Relaxed structures: PbTi3O7

In PbTi3O7, one Ti atom in 12 (site 3 of 3) was replaced by V, Zr or Ta. All runs used one cell of 44 atoms, in which the atoms and the lattice relaxed.

V substituting for Ti (site 3 of 3) in PbTi3O7 (P21/m), 1 in 12, spin-polarized, relaxed in r2SCAN:
44
Lattice="0 -7.6111 0 6.5973 -3.8056 -0.0071 -1.5322 3.8056 10.6492" pbc="T T T"
O 1.015 -6.66 0.586
O 1.015 -2.854 0.586
O 3.012 -8.562 0.787
O 3.01 -4.757 0.776
Ti 2.801 -6.679 1.078
Ti 2.801 -2.835 1.078
Pb -0.199 -4.757 1.586
Pb -0.193 -0.951 1.607
O 4.671 -6.647 1.877
O 4.671 -2.867 1.877
O 2.418 -6.663 3.038
O 2.418 -2.85 3.038
Ti 4.397 -6.663 3.671
Ti 4.397 -2.851 3.671
O -0.278 -2.843 3.957
O -0.278 0.941 3.957
O 4.332 -8.562 4.071
O 4.303 -4.757 4.09
Ti 1.357 -6.659 4.631
Ti 1.357 -2.855 4.631
O 1.613 -4.757 5.099
O 1.619 -0.951 5.087
O 3.444 -6.663 5.543
O 3.444 -2.851 5.543
V 3.769 -4.757 5.971
Ti 3.737 -0.951 5.996
O 0.725 -2.84 6.574
O 0.725 0.938 6.574
O 5.342 -8.562 6.694
O 5.268 -4.757 6.676
Ti 0.709 -4.757 6.986
Ti 0.776 -0.951 7.005
O 2.616 -4.757 7.605
O 2.629 -0.951 7.605
O 0.378 -4.757 8.776
O 0.375 -0.951 8.766
Pb 5.265 -6.67 9.033
Pb 5.265 -2.844 9.033
Ti 2.274 -4.757 9.519
Ti 2.25 -0.951 9.613
O 2.046 -2.857 9.869
O 2.046 0.954 9.869
O 4.047 -4.757 10.045
O 4.042 -0.951 10.051

V substituting for Ti (site 3 of 3) in PbTi3O7 (P21/m), 1 in 12, spin-polarized, relaxed in PBEsol:
44
Lattice="0 -7.5834 0 6.5825 -3.7917 -0.0008 -1.5187 3.7917 10.6005" pbc="T T T"
O 1.014 -6.637 0.598
O 1.014 -2.842 0.598
O 3.018 -8.531 0.785
O 3.009 -4.74 0.782
Ti 2.803 -6.653 1.074
Ti 2.803 -2.826 1.074
Pb -0.204 -4.74 1.582
Pb -0.194 -0.948 1.606
O 4.667 -6.623 1.869
O 4.667 -2.857 1.869
O 2.42 -6.643 3.028
O 2.42 -2.836 3.028
Ti 4.392 -6.637 3.665
Ti 4.392 -2.842 3.665
O -0.271 -2.826 3.931
O -0.271 0.93 3.931
O 4.332 -8.531 4.062
O 4.289 -4.74 4.078
Ti 1.364 -6.636 4.61
Ti 1.364 -2.843 4.61
O 1.614 -4.74 5.072
O 1.633 -0.948 5.067
O 3.432 -6.632 5.532
O 3.432 -2.847 5.532
V 3.755 -4.74 5.956
Ti 3.723 -0.948 5.978
O 0.718 -2.828 6.544
O 0.718 0.933 6.544
O 5.331 -8.531 6.683
O 5.258 -4.74 6.656
Ti 0.705 -4.74 6.949
Ti 0.775 -0.948 6.974
O 2.622 -4.74 7.556
O 2.626 -0.948 7.576
O 0.389 -4.74 8.741
O 0.377 -0.948 8.735
Pb 5.269 -6.648 8.995
Pb 5.269 -2.832 8.995
Ti 2.277 -4.74 9.475
Ti 2.253 -0.948 9.569
O 2.048 -2.845 9.818
O 2.048 0.949 9.818
O 4.053 -4.74 9.987
O 4.047 -0.948 9.998

V substituting for Ti (site 3 of 3) in PbTi3O7 (P21/m), 1 in 12, spin-polarized, relaxed in r2SCAN+rVV10:
44
Lattice="0 -7.6019 0 6.5673 -3.801 -0.0041 -1.5205 3.801 10.5961" pbc="T T T"
O 1.004 -6.653 0.572
O 1.004 -2.85 0.572
O 2.996 -8.552 0.789
O 2.991 -4.751 0.782
Ti 2.788 -6.669 1.069
Ti 2.788 -2.833 1.069
Pb -0.178 -4.751 1.589
Pb -0.172 -0.95 1.608
O 4.661 -6.64 1.855
O 4.661 -2.862 1.855
O 2.402 -6.656 3.018
O 2.402 -2.847 3.018
Ti 4.38 -6.655 3.647
Ti 4.38 -2.848 3.647
O -0.279 -2.84 3.947
O -0.279 0.94 3.947
O 4.308 -8.552 4.041
O 4.279 -4.751 4.058
Ti 1.357 -6.651 4.616
Ti 1.357 -2.852 4.616
O 1.615 -4.751 5.075
O 1.617 -0.95 5.064
O 3.427 -6.654 5.52
O 3.427 -2.848 5.52
V 3.752 -4.751 5.939
Ti 3.717 -0.95 5.964
O 5.256 -4.751 6.636
O 0.726 -2.837 6.554
O 0.726 0.937 6.554
O 5.326 -8.552 6.655
Ti 0.705 -4.751 6.96
Ti 0.766 -0.95 6.979
O 2.618 -4.751 7.572
O 2.626 -0.95 7.576
O 0.373 -4.751 8.747
O 0.366 -0.95 8.737
Pb 5.226 -6.662 8.982
Pb 5.226 -2.841 8.982
Ti 2.271 -4.751 9.48
Ti 2.248 -0.95 9.567
O 2.047 -2.852 9.812
O 2.047 0.952 9.812
O 4.041 -4.751 10.009
O 4.036 -0.95 10.015

Zr substituting for Ti (site 3 of 3) in PbTi3O7 (P21/m), 1 in 12, relaxed in r2SCAN:
44
Lattice="0 -7.6389 0 6.6573 -3.8195 0.0121 -1.5151 3.8195 10.7081" pbc="T T T"
O 1.026 -6.671 0.61
O 1.026 -2.878 0.61
O 2.993 -8.594 0.809
O 3.051 -4.774 0.8
Ti 2.811 -6.683 1.097
Ti 2.811 -2.866 1.097
Pb -0.206 -4.774 1.614
Pb 6.427 -4.774 1.606
O 4.717 -6.705 1.865
O 4.717 -2.844 1.865
O 2.461 -6.678 3.061
O 2.461 -2.871 3.061
Ti 4.437 -6.706 3.646
Ti 4.437 -2.843 3.646
O 4.412 -4.774 4.027
O -0.266 -2.867 3.959
O -0.266 0.958 3.959
O 4.401 -8.594 4.053
Ti 1.348 -6.693 4.652
Ti 1.348 -2.856 4.652
O 1.638 -4.774 5.132
O 1.614 -0.955 5.122
O 3.499 -6.748 5.532
O 3.499 -2.801 5.532
Zr 3.759 -4.774 6.073
Ti 3.771 -0.955 6.057
O 0.812 -2.88 6.605
O 0.812 0.97 6.605
O 5.417 -8.594 6.718
O 5.544 -4.774 6.821
Ti 0.659 -4.774 7.049
Ti 0.732 -0.955 7.03
O 2.739 -0.955 7.651
O 2.622 -4.774 7.758
O 0.364 -4.774 8.843
O 0.482 -0.955 8.845
Pb 5.359 -6.682 9.148
Pb 5.359 -2.867 9.148
Ti 2.306 -0.955 9.646
Ti 2.296 -4.774 9.669
O 2.083 -2.863 9.957
O 2.083 0.954 9.957
O 4.113 -0.955 10.116
O 4.075 -4.774 10.156

Zr substituting for Ti (site 3 of 3) in PbTi3O7 (P21/m), 1 in 12, relaxed in PBEsol:
44
Lattice="0 -7.6099 0 6.6415 -3.8049 0.0182 -1.5017 3.8049 10.6689" pbc="T T T"
O 1.021 -6.645 0.624
O 1.021 -2.867 0.624
O 2.991 -8.561 0.814
O 3.049 -4.756 0.806
Ti 2.809 -6.656 1.097
Ti 2.809 -2.856 1.097
Pb -0.21 -4.756 1.613
Pb 6.408 -4.756 1.607
O 4.709 -6.679 1.856
O 4.709 -2.833 1.856
O 2.462 -6.65 3.054
O 2.462 -2.862 3.054
Ti 4.434 -6.679 3.639
Ti 4.434 -2.833 3.639
O -0.258 -2.857 3.933
O -0.258 0.954 3.933
O 4.403 -8.561 4.047
O 4.415 -4.756 4.019
Ti 1.356 -6.667 4.634
Ti 1.356 -2.845 4.634
O 1.644 -4.756 5.115
O 1.619 -0.951 5.103
O 3.489 -6.721 5.515
O 3.489 -2.791 5.515
Ti 3.764 -0.951 6.041
Zr 3.751 -4.756 6.055
O 0.809 -2.868 6.58
O 0.809 0.965 6.58
O 5.407 -8.561 6.71
O 5.528 -4.756 6.818
Ti 0.665 -4.756 7.024
Ti 0.735 -0.951 7.004
O 2.734 -0.951 7.628
O 2.616 -4.756 7.73
O 0.371 -4.756 8.818
O 0.483 -0.951 8.819
Pb -1.279 -2.846 9.099
Pb -1.279 0.944 9.099
Ti 2.293 -4.756 9.638
Ti 2.308 -0.951 9.612
O 2.082 -2.852 9.918
O 2.082 0.95 9.918
O 4.077 -4.756 10.108
O 4.114 -0.951 10.069

Zr substituting for Ti (site 3 of 3) in PbTi3O7 (P21/m), 1 in 12, relaxed in r2SCAN+rVV10:
44
Lattice="0 -7.6288 0 6.6291 -3.8144 0.0156 -1.5031 3.8144 10.6574" pbc="T T T"
O 1.015 -6.662 0.596
O 1.015 -2.874 0.596
O 2.975 -8.582 0.813
O 3.034 -4.768 0.806
Ti 2.797 -6.672 1.089
Ti 2.797 -2.864 1.089
Pb -0.186 -4.768 1.616
Pb -0.207 -0.954 1.595
O 4.706 -6.697 1.844
O 4.706 -2.839 1.844
O 2.444 -6.668 3.042
O 2.444 -2.868 3.042
Ti 4.422 -6.696 3.622
Ti 4.422 -2.841 3.622
O -0.27 -2.861 3.95
O -0.27 0.954 3.95
O 4.38 -8.582 4.027
O 4.39 -4.768 3.996
Ti 1.346 -6.684 4.637
Ti 1.346 -2.852 4.637
O 1.631 -4.768 5.107
O 1.614 -0.954 5.1
O 3.483 -6.738 5.506
O 3.483 -2.798 5.506
Zr 3.748 -4.768 6.042
Ti 3.758 -0.954 6.021
O 0.817 -2.876 6.588
O 0.817 0.968 6.588
O 5.402 -8.582 6.682
O 5.529 -4.768 6.786
Ti 0.661 -4.768 7.027
Ti 0.738 -0.954 7.009
O 2.737 -0.954 7.625
O 2.62 -4.768 7.728
O 0.36 -4.768 8.817
O 0.473 -0.954 8.82
Pb 5.323 -6.671 9.098
Pb 5.323 -2.865 9.098
Ti 2.292 -4.768 9.632
Ti 2.307 -0.954 9.604
O 2.085 -2.859 9.904
O 2.085 0.952 9.904
O 4.071 -4.768 10.12
O 4.108 -0.954 10.083

Ta substituting for Ti (site 3 of 3) in PbTi3O7 (P21/m), 1 in 12, relaxed in r2SCAN:
44
Lattice="0 -7.6493 0 6.6399 -3.8247 0.0131 -1.5096 3.8247 10.6643" pbc="T T T"
O 1.026 -6.695 0.598
O 1.026 -2.866 0.598
O 3.018 -8.606 0.798
O 3.026 -4.781 0.802
Ti 2.813 -6.685 1.099
Ti 2.813 -2.876 1.099
Pb -0.192 -4.781 1.587
Pb -0.208 -0.956 1.59
O 4.716 -6.702 1.856
O 4.716 -2.859 1.856
O 2.449 -6.692 3.048
O 2.449 -2.869 3.048
Ti 4.439 -6.72 3.637
Ti 4.439 -2.841 3.637
O -0.274 -2.873 3.957
O -0.274 0.961 3.957
O 4.338 -8.606 4.065
O 4.342 -4.781 4.06
Ti 1.348 -6.709 4.636
Ti 1.348 -2.852 4.636
O 1.66 -4.781 5.13
O 1.635 -0.956 5.104
O 3.523 -6.694 5.572
O 3.523 -2.868 5.572
Ta 3.737 -4.781 6.03
Ti 3.746 -0.956 6.031
O 0.794 -2.867 6.592
O 0.794 0.955 6.592
O 5.389 -8.606 6.702
O 5.428 -4.781 6.722
Ti 0.632 -4.781 6.984
Ti 0.75 -0.956 7.011
O 2.709 -4.781 7.649
O 2.699 -0.956 7.629
O 0.424 -4.781 8.791
O 0.432 -0.956 8.804
Pb 5.343 -6.694 9.099
Pb 5.343 -2.867 9.099
Ti 2.283 -4.781 9.645
Ti 2.3 -0.956 9.608
O 2.089 -2.866 9.901
O 2.089 0.954 9.901
O 4.087 -4.781 10.087
O 4.098 -0.956 10.082

Ta substituting for Ti (site 3 of 3) in PbTi3O7 (P21/m), 1 in 12, relaxed in PBEsol:
44
Lattice="0 -7.6238 0 6.6226 -3.8119 0.0179 -1.4978 3.8119 10.6229" pbc="T T T"
O 1.021 -6.673 0.61
O 1.021 -2.856 0.61
O 3.013 -8.577 0.806
O 3.021 -4.765 0.808
Ti 2.811 -6.663 1.096
Ti 2.811 -2.867 1.096
Pb -0.192 -4.765 1.585
Pb -0.208 -0.953 1.587
O 4.709 -6.68 1.845
O 4.709 -2.849 1.845
O 2.45 -6.669 3.041
O 2.45 -2.861 3.041
Ti 4.431 -6.698 3.625
Ti 4.431 -2.832 3.625
O -0.267 -2.863 3.933
O -0.267 0.957 3.933
O 4.34 -4.765 4.044
O 4.336 -8.577 4.05
Ti 1.354 -6.687 4.618
Ti 1.354 -2.843 4.618
O 1.663 -4.765 5.111
O 1.638 -0.953 5.084
O 3.513 -6.676 5.553
O 3.513 -2.854 5.553
Ta 3.725 -4.765 6.009
Ti 3.735 -0.953 6.013
O 0.793 -2.858 6.569
O 0.793 0.952 6.569
O 5.377 -8.577 6.688
O 5.419 -4.765 6.71
Ti 0.635 -4.765 6.959
Ti 0.751 -0.953 6.984
O 2.699 -4.765 7.626
O 2.695 -0.953 7.602
O 0.425 -4.765 8.765
O 0.433 -0.953 8.776
Pb 5.34 -6.671 9.065
Pb 5.34 -2.858 9.065
Ti 2.28 -4.765 9.613
Ti 2.296 -0.953 9.574
O 2.086 -2.857 9.86
O 2.086 0.951 9.86
O 4.086 -4.765 10.039
O 4.096 -0.953 10.033

Ta substituting for Ti (site 3 of 3) in PbTi3O7 (P21/m), 1 in 12, relaxed in r2SCAN+rVV10:
44
Lattice="0 -7.6412 0 6.6097 -3.8206 0.0163 -1.4974 3.8206 10.6102" pbc="T T T"
O 1.015 -6.688 0.584
O 1.015 -2.863 0.584
O 3 -8.596 0.805
O 3.008 -4.776 0.809
Ti 2.798 -6.678 1.089
Ti 2.798 -2.873 1.089
Pb -0.171 -4.776 1.589
Pb -0.186 -0.955 1.594
O 4.706 -6.695 1.834
O 4.706 -2.857 1.834
O 2.432 -6.685 3.028
O 2.432 -2.867 3.028
Ti 4.423 -6.713 3.612
Ti 4.423 -2.838 3.612
O -0.278 -2.869 3.948
O -0.278 0.959 3.948
O 4.314 -8.596 4.032
O 4.317 -4.776 4.026
Ti 1.347 -6.702 4.621
Ti 1.347 -2.849 4.621
O 1.653 -4.776 5.105
O 1.633 -0.955 5.08
O 3.506 -6.687 5.543
O 3.506 -2.864 5.543
Ta 3.723 -4.776 5.994
Ti 3.729 -0.955 5.995
O 0.802 -2.864 6.576
O 0.802 0.954 6.576
O 5.373 -8.596 6.661
O 5.416 -4.776 6.681
Ti 0.633 -4.776 6.959
Ti 0.751 -0.955 6.987
O 2.704 -4.776 7.618
O 2.698 -0.955 7.599
O 0.415 -4.776 8.764
O 0.424 -0.955 8.775
Pb 5.304 -6.688 9.045
Pb 5.304 -2.864 9.045
Ti 2.28 -4.776 9.601
Ti 2.297 -0.955 9.566
O 2.089 -2.864 9.842
O 2.089 0.953 9.842
O 4.08 -4.776 10.049
O 4.091 -0.955 10.046
